TiPd2Zn (P4/mmm)

The starting structure is that of NiZn (Pm-3m), with Ni replaced by Pd and half of the Zn replaced by Ti in one ordered arrangement.

Structure relaxed by PBEsol in the program Quantum ESPRESSO. Also run on that structure: LAK (VASP). Relaxed separately: the machine-learned potential MACE-MPA-0.

Computing times, on virtual CPUs of a shared server
Method | k-points | One run
PBEsol (Quantum ESPRESSO) | 11×11×6 | 37 s on 6 CPUs
LAK (VASP) | 11×11×6 | not given
MACE-MPA-0 | n/a | under 1 s on 1 CPU
One run is the wall time to compute the 4-atom cell from scratch, at fixed geometry with those k-points, plus any analysis of its bands, orbitals and charges, which differs between methods.

The density of states is a broadened average over interpolated bands, and can be 20% or more from the value at the Fermi level itself.

The crystal is tetragonal (P4/mmm). Its primitive cell in fractional coordinates:
a, b, c = 3.218, 3.218, 5.616 Å; α, β, γ = 90°, 90°, 90°
Ti 0.5 0.5 0.5
Zn 0.5 0.5 0
Pd 0 0 0.7507
Pd 0 0 0.2493

Method | Formation energy (eV/atom) | Density of states within 0.4 eV of E_F (states/eV per atom)
PBEsol | −0.571 | 0.85
MACE-MPA-0 | −0.579 | n/a
LAK | n/a | 0.72

At 0 K, MACE-MPA-0 finds almost no stiffness against one strain.